Relaxed structures: W2Ir3Zn

In W2Ir3Zn, one Zn atom in 4 was replaced by Li, Ga or Cd. All runs used one cell of 24 atoms, in which the atoms and the lattice relaxed.

W2Ir3Zn (P4/mmm), relaxed in HSE06:
{"group": "P4/mmm", "cell": {"a": 2.791, "c": 11.079}, "sites": [["Ir", "1c", 0.5, 0.5, 0], ["Ir", "2h", 0.5, 0.5, 0.3383], ["W", "2g", 0, 0, 0.175], ["Zn", "1b", 0, 0, 0.5]]}

Li substituting for Zn in W2Ir3Zn (P4/mmm), 1 in 4, relaxed in r2SCAN:
{"group": "I4/mmm", "cell": {"a": 5.605, "c": 21.976}, "sites": [["Ir", "8f", 0.25, 0.25, 0.25], ["Ir", "16m", 0.25, 0.25, 0.0794], ["Li", "2a", 0, 0, 0], ["W", "4e", 0, 0, 0.1608], ["W", "4e", 0, 0, 0.3384], ["W", "8g", 0, 0.5, 0.1617], ["Zn", "2b", 0, 0, 0.5], ["Zn", "4c", 0, 0.5, 0]]}

Li substituting for Zn in W2Ir3Zn (P4/mmm), 1 in 4, relaxed in PBEsol:
{"group": "I4/mmm", "cell": {"a": 5.579, "c": 21.954}, "sites": [["Ir", "8f", 0.25, 0.25, 0.25], ["Ir", "16m", 0.25, 0.25, 0.0797], ["Li", "2a", 0, 0, 0], ["W", "4e", 0, 0, 0.161], ["W", "4e", 0, 0, 0.3381], ["W", "8g", 0, 0.5, 0.162], ["Zn", "2b", 0, 0, 0.5], ["Zn", "4c", 0, 0.5, 0]]}

Li substituting for Zn in W2Ir3Zn (P4/mmm), 1 in 4, relaxed in HSE06:
{"group": "I4/mmm", "cell": {"a": 5.588, "c": 21.95}, "sites": [["Ir", "8f", 0.25, 0.25, 0.25], ["Ir", "16m", 0.2498, 0.2498, 0.0798], ["Li", "2a", 0, 0, 0], ["W", "4e", 0, 0, 0.1609], ["W", "4e", 0, 0, 0.3383], ["W", "8g", 0, 0.5, 0.1617], ["Zn", "2b", 0, 0, 0.5], ["Zn", "4c", 0, 0.5, 0]]}

Ga substituting for Zn in W2Ir3Zn (P4/mmm), 1 in 4, relaxed in r2SCAN:
{"group": "I4/mmm", "cell": {"a": 5.599, "c": 22.18}, "sites": [["Ga", "2a", 0, 0, 0], ["Ir", "8f", 0.25, 0.25, 0.25], ["Ir", "16m", 0.2497, 0.2497, 0.08], ["W", "4e", 0, 0, 0.1627], ["W", "4e", 0, 0, 0.3372], ["W", "8g", 0, 0.5, 0.1624], ["Zn", "2b", 0, 0, 0.5], ["Zn", "4c", 0, 0.5, 0]]}

Ga substituting for Zn in W2Ir3Zn (P4/mmm), 1 in 4, relaxed in PBEsol:
{"group": "I4/mmm", "cell": {"a": 5.574, "c": 22.152}, "sites": [["Ga", "2a", 0, 0, 0], ["Ir", "8f", 0.25, 0.25, 0.25], ["Ir", "16m", 0.2498, 0.2498, 0.0803], ["W", "4e", 0, 0, 0.1629], ["W", "4e", 0, 0, 0.337], ["W", "8g", 0, 0.5, 0.1626], ["Zn", "2b", 0, 0, 0.5], ["Zn", "4c", 0, 0.5, 0]]}

Ga substituting for Zn in W2Ir3Zn (P4/mmm), 1 in 4, relaxed in HSE06:
{"group": "I4/mmm", "cell": {"a": 5.581, "c": 22.161}, "sites": [["Ga", "2a", 0, 0, 0], ["Ir", "8f", 0.25, 0.25, 0.25], ["Ir", "16m", 0.2496, 0.2496, 0.0804], ["W", "4e", 0, 0, 0.1629], ["W", "4e", 0, 0, 0.3372], ["W", "8g", 0, 0.5, 0.1625], ["Zn", "2b", 0, 0, 0.5], ["Zn", "4c", 0, 0.5, 0]]}

Cd substituting for Zn in W2Ir3Zn (P4/mmm), 1 in 4, relaxed in r2SCAN:
{"group": "I4/mmm", "cell": {"a": 5.601, "c": 22.562}, "sites": [["Cd", "2a", 0, 0, 0], ["Ir", "8f", 0.25, 0.25, 0.25], ["Ir", "16m", 0.2473, 0.2473, 0.4163], ["W", "4e", 0, 0, 0.1633], ["W", "4e", 0, 0, 0.3355], ["W", "8g", 0, 0.5, 0.1639], ["Zn", "2b", 0, 0, 0.5], ["Zn", "4c", 0, 0.5, 0]]}

Cd substituting for Zn in W2Ir3Zn (P4/mmm), 1 in 4, relaxed in PBEsol:
{"group": "I4/mmm", "cell": {"a": 5.575, "c": 22.524}, "sites": [["Cd", "2a", 0, 0, 0], ["Ir", "8f", 0.25, 0.25, 0.25], ["Ir", "16m", 0.2474, 0.2474, 0.4161], ["W", "4e", 0, 0, 0.1635], ["W", "4e", 0, 0, 0.3354], ["W", "8g", 0, 0.5, 0.164], ["Zn", "2b", 0, 0, 0.5], ["Zn", "4c", 0, 0.5, 0]]}

Cd substituting for Zn in W2Ir3Zn (P4/mmm), 1 in 4, relaxed in HSE06:
{"group": "I4/mmm", "cell": {"a": 5.585, "c": 22.529}, "sites": [["Cd", "2a", 0, 0, 0], ["Ir", "8f", 0.25, 0.25, 0.25], ["Ir", "16m", 0.2476, 0.2476, 0.4159], ["W", "4e", 0, 0, 0.1635], ["W", "4e", 0, 0, 0.3355], ["W", "8g", 0, 0.5, 0.164], ["Zn", "2b", 0, 0, 0.5], ["Zn", "4c", 0, 0.5, 0]]}
